Relaxed structures: CdZnTe2

In CdZnTe2, one Zn atom in 12 (site 3 of 4) was replaced by Li, Al or In. All runs used one cell of 48 atoms, in which the atoms and the lattice relaxed.

CdZnTe2 (Cm), relaxed in r2SCAN:
{"group": "Cm", "cell": {"a": 7.741, "b": 4.469, "c": 29.556, "beta": 95.0}, "sites": [["Cd", "2a", 0.0021, 0.5, 0.5063], ["Cd", "2a", 0.1246, 0, 0.3738], ["Cd", "2a", 0.3747, 0, 0.124], ["Cd", "2a", 0.4971, 0.5, 0.9914], ["Te", "2a", 0.0926, 0.5, 0.7778], ["Te", "2a", 0.0926, 0, 0.2778], ["Te", "2a", 0.2201, 0, 0.6601], ["Te", "2a", 0.2202, 0.5, 0.1605], ["Te", "2a", 0.3428, 0, 0.0283], ["Te", "2a", 0.3476, 0.5, 0.5429], ["Te", "2a", 0.4652, 0.5, 0.8955], ["Te", "2a", 0.4702, 0, 0.4106], ["Zn", "2a", 0.1226, 0.5, 0.8678], ["Zn", "2a", 0.25, 0, 0.7501], ["Zn", "2a", 0.2501, 0.5, 0.2503], ["Zn", "2a", 0.3776, 0.5, 0.6327]]}

CdZnTe2 (Cm), relaxed in PBEsol:
{"group": "Cm", "cell": {"a": 7.672, "b": 4.43, "c": 29.263, "beta": 95.01}, "sites": [["Cd", "2a", 0.0028, 0, 0.0084], ["Cd", "2a", 0.1254, 0.5, 0.8761], ["Cd", "2a", 0.3754, 0.5, 0.6263], ["Cd", "2a", 0.498, 0, 0.4939], ["Te", "2a", 0.0298, 0.5, 0.5895], ["Te", "2a", 0.0348, 0, 0.1044], ["Te", "2a", 0.1525, 0, 0.4574], ["Te", "2a", 0.1572, 0.5, 0.9717], ["Te", "2a", 0.2799, 0, 0.8396], ["Te", "2a", 0.28, 0.5, 0.34], ["Te", "2a", 0.4074, 0.5, 0.7222], ["Te", "2a", 0.4074, 0, 0.2222], ["Zn", "2a", 0.1224, 0, 0.3674], ["Zn", "2a", 0.2498, 0, 0.7495], ["Zn", "2a", 0.2499, 0.5, 0.2497], ["Zn", "2a", 0.3773, 0, 0.1319]]}

CdZnTe2 (started in Cm), relaxed in HSE06:
{"group": "R3m", "cell": {"a": 4.486, "c": 88.475}, "sites": [["Cd", "3a", 0, 0, 0.0026], ["Cd", "3a", 0, 0, 0.498], ["Cd", "3a", 0, 0, 0.6253], ["Cd", "3a", 0, 0, 0.8753], ["Te", "3a", 0, 0, 0.0346], ["Te", "3a", 0, 0, 0.1527], ["Te", "3a", 0, 0, 0.2799], ["Te", "3a", 0, 0, 0.4073], ["Te", "3a", 0, 0, 0.5299], ["Te", "3a", 0, 0, 0.6572], ["Te", "3a", 0, 0, 0.7801], ["Te", "3a", 0, 0, 0.9073], ["Zn", "3a", 0, 0, 0.1226], ["Zn", "3a", 0, 0, 0.2499], ["Zn", "3a", 0, 0, 0.3772], ["Zn", "3a", 0, 0, 0.7499]]}

Li substituting for Zn (site 3 of 4) in CdZnTe2 (Cm), 1 in 12, relaxed in r2SCAN:
48
Lattice="6.7152 3.8792 -0.0094 6.7134 -3.876 -0.0188 2.2995 -1.3276 -29.3951" pbc="T T T"
Cd 6.783 -1.331 -29.154
Cd 2.306 -1.331 -29.128
Cd 11.259 -1.33 -29.147
Te 2.299 -1.327 -26.312
Te 6.776 -1.327 -26.338
Te 11.252 -1.325 -26.331
Zn 4.545 -2.617 -25.503
Zn 9.012 -2.617 -25.511
Zn 6.778 1.251 -25.503
Te 4.549 -2.607 -22.87
Te 8.992 -2.606 -22.876
Te 6.771 1.242 -22.87
Zn 13.487 -0.066 -22.043
Zn 4.509 -0.018 -22.025
Zn 9.042 -0.014 -22.034
Te 13.467 -0.092 -19.428
Te 4.447 0.018 -19.407
Te 9.054 0.017 -19.419
Li 6.76 -1.318 -18.687
Zn 11.234 -1.312 -18.702
Zn 8.994 2.561 -18.693
Te 6.729 -1.3 -15.96
Te 11.21 -1.3 -15.997
Te 8.972 2.575 -15.988
Cd 4.515 -2.588 -14.907
Cd 8.959 -2.587 -14.926
Cd 6.738 1.262 -14.907
Te 8.969 -2.593 -12.083
Te 6.725 1.298 -12.067
Te 11.192 1.285 -12.077
Cd 6.728 -3.874 -11.006
Cd 4.495 -0.01 -10.998
Cd 8.958 -0.011 -11.006
Te 6.724 -3.88 -8.173
Te 4.488 -0.006 -8.165
Te 8.962 -0.005 -8.173
Zn 2.251 -1.299 -7.363
Zn 6.727 -1.298 -7.368
Zn 11.203 -1.297 -7.382
Te 2.25 -1.298 -4.715
Te 6.724 -1.297 -4.72
Te 11.201 -1.297 -4.733
Cd 8.966 -2.591 -3.66
Cd 6.73 1.287 -3.65
Cd 11.204 1.285 -3.66
Te 8.953 -2.584 -0.845
Te 6.721 1.294 -0.836
Te 11.194 1.289 -0.845

Li substituting for Zn (site 3 of 4) in CdZnTe2 (Cm), 1 in 12, relaxed in PBEsol:
48
Lattice="6.6533 3.8425 -0.0039 6.6523 -3.8407 -0.0079 2.2431 -1.2951 -29.0855" pbc="T T T"
Cd 2.245 -1.296 -28.82
Cd 6.681 -1.296 -28.842
Cd 11.116 -1.295 -28.828
Te 6.678 -1.294 -26.055
Te 2.242 -1.294 -26.033
Te 11.112 -1.293 -26.041
Zn 4.466 -2.572 -25.232
Zn 8.891 -2.572 -25.235
Zn 6.679 1.26 -25.232
Te 4.475 -2.564 -22.616
Te 8.877 -2.564 -22.619
Te 6.676 1.248 -22.616
Zn 4.434 0.001 -21.786
Zn 8.922 0.003 -21.79
Zn 13.33 -0.044 -21.794
Te 13.322 -0.074 -19.194
Te 4.393 0.025 -19.184
Te 8.944 0.025 -19.19
Li 6.672 -1.291 -18.504
Zn 11.106 -1.289 -18.486
Zn 8.888 2.551 -18.482
Te 6.66 -1.284 -15.81
Te 11.097 -1.283 -15.809
Te 8.879 2.557 -15.805
Cd 8.859 -2.554 -14.755
Cd 4.467 -2.554 -14.748
Cd 6.663 1.251 -14.748
Te 8.882 -2.567 -11.948
Te 6.659 1.286 -11.942
Te 11.087 1.275 -11.946
Cd 6.66 -3.837 -10.887
Cd 4.448 -0.007 -10.884
Cd 8.871 -0.007 -10.887
Te 6.657 -3.842 -8.082
Te 4.441 -0.002 -8.079
Te 8.874 -0.002 -8.082
Zn 2.223 -1.283 -7.29
Zn 6.658 -1.283 -7.29
Zn 11.093 -1.282 -7.298
Te 2.222 -1.282 -4.661
Te 6.655 -1.281 -4.662
Te 11.092 -1.282 -4.669
Cd 8.875 -2.563 -3.607
Cd 6.66 1.28 -3.604
Cd 11.093 1.277 -3.608
Te 8.868 -2.559 -0.822
Te 6.657 1.283 -0.819
Te 11.089 1.278 -0.822

Li substituting for Zn (site 3 of 4) in CdZnTe2 (Cm), 1 in 12, relaxed in HSE06:
48
Lattice="6.7317 3.8878 0.0001 6.7306 -3.8859 0.0002 2.2426 -1.2948 -29.4868" pbc="T T T"
Cd 6.736 -1.298 -29.251
Cd 2.249 -1.298 -29.238
Cd 11.224 -1.297 -29.238
Te 2.249 -1.299 -26.418
Te 6.737 -1.298 -26.432
Te 11.224 -1.297 -26.418
Zn 4.498 -2.591 -25.59
Zn 8.976 -2.591 -25.59
Zn 6.737 1.288 -25.59
Te 4.507 -2.584 -22.942
Te 8.963 -2.583 -22.942
Te 6.735 1.276 -22.942
Zn 4.466 0.013 -22.092
Zn 9.005 0.014 -22.092
Zn 13.467 -0.031 -22.092
Te 13.461 -0.062 -19.461
Te 4.431 0.033 -19.46
Te 9.03 0.034 -19.461
Zn 2.243 -1.295 -18.725
Li 6.731 -1.295 -18.705
Zn 11.218 -1.294 -18.724
Te 2.237 -1.292 -16.005
Te 6.723 -1.29 -15.985
Te 11.212 -1.29 -16.004
Cd 4.499 -2.577 -14.927
Cd 8.95 -2.576 -14.929
Cd 6.725 1.279 -14.927
Te 8.974 -2.589 -12.089
Te 6.723 1.31 -12.088
Te 11.203 1.298 -12.088
Cd 6.723 -3.874 -11.022
Cd 4.486 0.002 -11.023
Cd 8.96 0.002 -11.022
Te 6.726 -3.882 -8.187
Te 4.484 0.002 -8.188
Te 8.97 0.003 -8.187
Zn 2.24 -1.293 -7.376
Zn 6.727 -1.292 -7.372
Zn 11.215 -1.292 -7.376
Te 2.244 -1.295 -4.715
Te 6.73 -1.294 -4.712
Te 11.218 -1.295 -4.715
Cd 8.974 -2.59 -3.651
Cd 6.732 1.298 -3.651
Cd 11.218 1.296 -3.651
Te 8.978 -2.592 -0.832
Te 6.739 1.295 -0.832
Te 11.224 1.291 -0.832

Al substituting for Zn (site 3 of 4) in CdZnTe2 (Cm), 1 in 12, relaxed in r2SCAN:
48
Lattice="6.7368 3.8861 0.0002 6.7398 -3.8912 0.0004 2.2452 -1.2962 -29.3823" pbc="T T T"
Cd 2.245 -1.296 -29.137
Cd 6.737 -1.298 -29.133
Cd 11.229 -1.299 -29.136
Te 2.245 -1.297 -26.303
Te 6.737 -1.298 -26.299
Te 11.23 -1.299 -26.303
Zn 8.984 -2.595 -25.522
Zn 6.736 1.296 -25.521
Zn 11.227 1.293 -25.521
Te 8.986 -2.596 -22.845
Te 6.736 1.297 -22.844
Te 11.226 1.292 -22.843
Zn 6.738 -3.885 -22.123
Zn 4.493 -0.002 -22.122
Zn 8.978 -0.005 -22.123
Te 4.459 0.018 -19.407
Te 9.01 0.011 -19.408
Te 13.477 -0.035 -19.408
Al 6.734 -1.296 -18.641
Zn 11.227 -1.296 -18.567
Zn 8.978 2.59 -18.567
Te 6.74 -1.3 -15.973
Te 2.247 -1.297 -15.937
Te 11.231 -1.301 -15.936
Cd 9 -2.604 -14.85
Cd 6.737 1.311 -14.853
Cd 11.215 1.284 -14.853
Te 4.502 -2.59 -12.052
Te 6.739 1.284 -12.052
Te 8.979 -2.592 -12.049
Cd 4.486 0.002 -10.958
Cd 8.992 0.001 -10.959
Cd 13.477 -0.014 -10.958
Te 4.493 -0.002 -8.145
Te 8.987 -0.003 -8.146
Te 13.478 -0.008 -8.146
Zn 2.247 -1.298 -7.352
Zn 6.74 -1.299 -7.355
Zn 11.232 -1.301 -7.352
Te 2.247 -1.297 -4.705
Te 6.74 -1.299 -4.707
Te 11.232 -1.301 -4.705
Cd 4.493 -2.593 -3.642
Cd 8.985 -2.595 -3.642
Cd 6.737 1.293 -3.642
Te 4.494 -2.594 -0.819
Te 8.986 -2.596 -0.818
Te 6.738 1.293 -0.819

Al substituting for Zn (site 3 of 4) in CdZnTe2 (Cm), 1 in 12, relaxed in PBEsol:
48
Lattice="6.6805 3.8531 0.0004 6.6839 -3.8589 0.0008 2.2253 -1.2848 -29.0794" pbc="T T T"
Cd 2.225 -1.285 -28.841
Cd 6.68 -1.286 -28.836
Cd 11.135 -1.288 -28.841
Te 2.226 -1.285 -26.036
Te 6.68 -1.287 -26.03
Te 11.136 -1.289 -26.035
Zn 8.909 -2.574 -25.282
Zn 6.679 1.286 -25.281
Zn 11.132 1.281 -25.28
Te 8.912 -2.575 -22.617
Te 6.679 1.289 -22.615
Te 11.129 1.28 -22.615
Zn 6.681 -3.849 -21.908
Zn 4.457 -0.003 -21.907
Zn 8.899 -0.007 -21.908
Te 4.422 0.017 -19.211
Te 8.931 0.007 -19.211
Te 13.365 -0.03 -19.211
Al 6.676 -1.284 -18.427
Zn 11.134 -1.285 -18.373
Zn 8.902 2.567 -18.374
Te 2.228 -1.286 -15.764
Te 6.685 -1.289 -15.775
Te 11.137 -1.29 -15.763
Cd 8.93 -2.586 -14.685
Cd 6.681 1.305 -14.689
Cd 11.116 1.27 -14.689
Te 4.465 -2.568 -11.917
Te 8.904 -2.571 -11.914
Te 6.682 1.273 -11.917
Cd 4.448 0.002 -10.839
Cd 8.917 0.001 -10.84
Cd 13.364 -0.015 -10.839
Te 4.455 -0.002 -8.055
Te 8.912 -0.004 -8.056
Te 13.365 -0.008 -8.055
Zn 2.228 -1.287 -7.282
Zn 6.683 -1.289 -7.286
Zn 11.138 -1.29 -7.282
Te 2.228 -1.286 -4.653
Te 6.683 -1.289 -4.655
Te 11.138 -1.29 -4.652
Cd 4.456 -2.572 -3.605
Cd 8.909 -2.574 -3.604
Cd 6.681 1.282 -3.605
Te 4.457 -2.572 -0.81
Te 8.912 -2.575 -0.81
Te 6.682 1.281 -0.81

Al substituting for Zn (site 3 of 4) in CdZnTe2 (Cm), 1 in 12, relaxed in HSE06:
48
Lattice="6.7591 3.8992 -0.0002 6.7618 -3.9039 -0.0004 2.2552 -1.302 -29.4625" pbc="T T T"
Cd 2.255 -1.302 -29.241
Cd 6.762 -1.303 -29.233
Cd 11.269 -1.305 -29.241
Te 2.255 -1.302 -26.401
Te 6.762 -1.303 -26.392
Te 11.269 -1.305 -26.401
Zn 9.018 -2.606 -25.622
Zn 6.76 1.301 -25.621
Zn 11.264 1.295 -25.622
Te 9.025 -2.61 -22.924
Te 6.76 1.309 -22.923
Te 11.257 1.291 -22.923
Zn 6.762 -3.886 -22.165
Zn 4.522 -0.01 -22.165
Zn 8.999 -0.012 -22.165
Te 6.762 -3.88 -19.442
Te 4.526 -0.012 -19.442
Te 8.994 -0.015 -19.442
Zn 2.251 -1.3 -18.611
Al 6.758 -1.301 -18.644
Zn 11.265 -1.303 -18.611
Te 2.256 -1.303 -15.959
Te 6.763 -1.304 -15.992
Te 11.27 -1.305 -15.959
Cd 9.038 -2.618 -14.882
Cd 6.761 1.322 -14.881
Cd 11.246 1.284 -14.881
Te 4.519 -2.599 -12.074
Te 9.008 -2.6 -12.075
Te 6.762 1.287 -12.074
Cd 4.5 0.002 -10.995
Cd 9.023 0.001 -10.995
Cd 13.522 -0.015 -10.995
Te 4.508 -0.002 -8.175
Te 9.017 -0.004 -8.175
Te 13.523 -0.007 -8.176
Zn 2.255 -1.302 -7.369
Zn 6.762 -1.304 -7.373
Zn 11.269 -1.305 -7.369
Te 2.255 -1.302 -4.706
Te 6.762 -1.304 -4.709
Te 11.269 -1.305 -4.707
Cd 4.509 -2.602 -3.658
Cd 9.015 -2.604 -3.658
Cd 6.76 1.297 -3.658
Te 4.508 -2.601 -0.828
Te 9.016 -2.605 -0.829
Te 6.759 1.297 -0.828

In substituting for Zn (site 3 of 4) in CdZnTe2 (Cm), 1 in 12, relaxed in r2SCAN:
48
Lattice="6.7537 3.8992 0.0002 6.7538 -3.8993 0.0004 2.25 -1.299 -29.479" pbc="T T T"
Cd 6.753 -1.299 -29.276
Cd 2.25 -1.299 -29.249
Cd 11.255 -1.299 -29.249
Te 2.25 -1.299 -26.413
Te 6.752 -1.299 -26.442
Te 11.255 -1.299 -26.413
Zn 4.51 -2.593 -25.633
Zn 8.994 -2.593 -25.632
Zn 6.752 1.29 -25.633
Te 4.524 -2.586 -22.97
Te 8.982 -2.586 -22.97
Te 6.753 1.275 -22.97
Zn 4.47 0.019 -22.202
Zn 9.035 0.018 -22.201
Zn 13.506 -0.035 -22.201
Te 13.506 -0.227 -19.527
Te 4.304 0.115 -19.528
Te 9.201 0.114 -19.527
In 6.752 -1.299 -18.74
Zn 2.25 -1.299 -18.612
Zn 11.255 -1.299 -18.612
Te 2.251 -1.299 -15.973
Te 11.256 -1.3 -15.972
Te 6.753 -1.3 -15.845
Cd 9.037 -2.618 -14.859
Cd 6.753 1.338 -14.86
Cd 11.223 1.281 -14.86
Te 9.011 -2.603 -12.046
Te 6.754 1.307 -12.046
Te 11.25 1.296 -12.046
Cd 6.754 -3.894 -10.975
Cd 4.507 -0.002 -10.976
Cd 9.001 -0.002 -10.975
Te 6.754 -3.898 -8.152
Te 4.504 -0.001 -8.154
Te 9.004 -0.001 -8.152
Zn 2.252 -1.3 -7.362
Zn 6.753 -1.3 -7.357
Zn 11.256 -1.3 -7.361
Te 2.253 -1.299 -4.713
Te 6.752 -1.299 -4.709
Te 11.256 -1.302 -4.713
Cd 9.004 -2.599 -3.66
Cd 6.756 1.302 -3.66
Cd 11.255 1.297 -3.66
Te 9.001 -2.597 -0.835
Te 6.759 1.303 -0.835
Te 11.256 1.294 -0.835

In substituting for Zn (site 3 of 4) in CdZnTe2 (Cm), 1 in 12, relaxed in PBEsol:
48
Lattice="6.6937 3.8642 0.0004 6.694 -3.8648 0.0007 2.2289 -1.2868 -29.1737" pbc="T T T"
Cd 6.692 -1.288 -28.972
Cd 2.23 -1.287 -28.949
Cd 11.155 -1.288 -28.948
Te 6.691 -1.287 -26.167
Te 2.229 -1.287 -26.142
Te 11.154 -1.287 -26.142
Zn 4.468 -2.571 -25.38
Zn 8.915 -2.571 -25.38
Zn 6.691 1.281 -25.38
Te 4.478 -2.565 -22.73
Te 8.905 -2.565 -22.73
Te 6.691 1.268 -22.73
Zn 4.437 0.014 -21.997
Zn 8.945 0.014 -21.997
Zn 13.385 -0.025 -21.996
Te 13.385 -0.204 -19.33
Te 4.282 0.104 -19.331
Te 9.1 0.103 -19.33
In 6.69 -1.286 -18.524
Zn 2.228 -1.287 -18.419
Zn 11.154 -1.287 -18.418
Te 2.23 -1.287 -15.801
Te 11.155 -1.288 -15.8
Te 6.693 -1.288 -15.664
Cd 8.961 -2.597 -14.696
Cd 6.692 1.331 -14.698
Cd 11.118 1.268 -14.697
Te 8.93 -2.58 -11.915
Te 6.694 1.294 -11.916
Te 11.151 1.284 -11.915
Cd 6.694 -3.86 -10.856
Cd 4.466 -0.002 -10.857
Cd 8.921 -0.002 -10.856
Te 6.694 -3.863 -8.064
Te 4.464 -0.001 -8.065
Te 8.924 -0.001 -8.064
Zn 2.232 -1.288 -7.29
Zn 6.694 -1.288 -7.284
Zn 11.157 -1.289 -7.289
Te 2.233 -1.287 -4.661
Te 6.693 -1.288 -4.656
Te 11.157 -1.291 -4.66
Cd 8.924 -2.576 -3.619
Cd 6.696 1.29 -3.619
Cd 11.156 1.285 -3.619
Te 8.922 -2.575 -0.824
Te 6.699 1.29 -0.824
Te 11.157 1.282 -0.824

In substituting for Zn (site 3 of 4) in CdZnTe2 (Cm), 1 in 12, relaxed in HSE06:
48
Lattice="6.7722 3.9171 0.0003 6.766 -3.9063 0.0005 2.2535 -1.3011 -29.5545" pbc="T T T"
Cd 6.769 -1.299 -29.374
Cd 2.255 -1.301 -29.344
Cd 11.28 -1.295 -29.344
Te 2.254 -1.301 -26.508
Te 6.768 -1.298 -26.541
Te 11.279 -1.295 -26.508
Zn 4.522 -2.598 -25.716
Zn 9.012 -2.594 -25.71
Zn 6.77 1.296 -25.716
Te 4.537 -2.589 -23.046
Te 8.997 -2.585 -23.038
Te 6.77 1.279 -23.046
Zn 4.478 0.024 -22.245
Zn 9.064 0.031 -22.244
Zn 13.536 -0.035 -22.244
Te 13.528 -0.259 -19.578
Te 4.306 0.123 -19.577
Te 9.255 0.151 -19.578
In 6.791 -1.312 -18.789
Zn 2.264 -1.295 -18.639
Zn 11.279 -1.306 -18.638
Te 2.249 -1.297 -15.979
Te 11.273 -1.293 -15.979
Te 6.759 -1.294 -15.855
Cd 9.041 -2.611 -14.885
Cd 6.766 1.342 -14.886
Cd 11.252 1.3 -14.886
Te 9.026 -2.602 -12.06
Te 6.765 1.322 -12.061
Te 11.269 1.311 -12.06
Cd 6.762 -3.898 -11.008
Cd 4.515 0.002 -11.01
Cd 9.016 0.006 -11.008
Te 6.763 -3.902 -8.176
Te 4.511 0.004 -8.178
Te 9.02 0.008 -8.176
Zn 2.254 -1.301 -7.377
Zn 6.766 -1.297 -7.371
Zn 11.279 -1.294 -7.376
Te 2.256 -1.3 -4.715
Te 6.765 -1.297 -4.71
Te 11.28 -1.296 -4.714
Cd 9.022 -2.6 -3.674
Cd 6.773 1.311 -3.674
Cd 11.282 1.309 -3.674
Te 9.019 -2.598 -0.846
Te 6.775 1.313 -0.846
Te 11.282 1.307 -0.846
